Zr2Ta5C7 (C2/m)

The starting structure is that of TaC (Fm-3m), with 2/7 of the Ta replaced by Zr in one ordered arrangement.

Method
We optimised the atoms and lattice with plane-wave PBEsol, keeping the symmetry. For comparison we relaxed it with the machine-learned potential MACE-MPA-0.

Computing times, on virtual CPUs of a shared Intel Xeon (Granite Rapids) server
Method | k-points | One run
PBEsol | 10×10×3 | 2.1 min on 1 CPU
r2SCAN | 10×10×3 | 5.7 min on 1 CPU
MACE-MPA-0 | n/a | under 1 s on 1 CPU
One run is the wall time to compute the 14-atom cell from scratch, at fixed geometry with those k-points, plus any analysis of its bands, orbitals and charges, which differs between methods.

The density of states is a broadened average over interpolated bands, and can be 20% or more from the value at the Fermi level itself. The formation energy's elemental references include diamond-cubic C. The k-mesh alone can make changes of about 3% in the density of states, so its trend here is hardly resolved.

Structure
The crystal is monoclinic (C2/m). Its primitive cell in POSCAR format:
Zr2Ta5C7
1.0
-0.5326 -1.5909 -5.2479
-0.5327 1.5908 -5.248
9.537 0 0.0002
C Zr Ta
7 2 5
Direct
0.0775 0.0775 0.7887
0.5 0.5 0.5
0.9225 0.9225 0.2113
0.3565 0.3565 0.9336
0.7811 0.7811 0.6401
0.2189 0.2189 0.3599
0.6435 0.6435 0.0664
0.4288 0.4288 0.7162
0.5712 0.5712 0.2838
0 0 0
0.858 0.858 0.4292
0.2842 0.2842 0.1424
0.7158 0.7158 0.8576
0.142 0.142 0.5708

Properties
Method | Formation energy (eV/atom) | Volume per atom (Å³) | Bulk modulus (GPa) | Density of states within 0.4 eV of E_F (states/eV per atom)
PBEsol | −0.782 | 11.37 | 312 | 0.29
MACE-MPA-0 | −0.752 | 11.63 | 353 | n/a

It has no band gap in PBEsol, and the states at the Fermi level are mainly Ta d and C p.

Experiment
The measured Young's modulus is 451 GPa (Patsera et al., 2019; on samples of about this composition whose sites are disordered), while PBEsol gives 533 GPa.

Stability
At 0 K, PBEsol finds no imaginary vibration at the zone centre.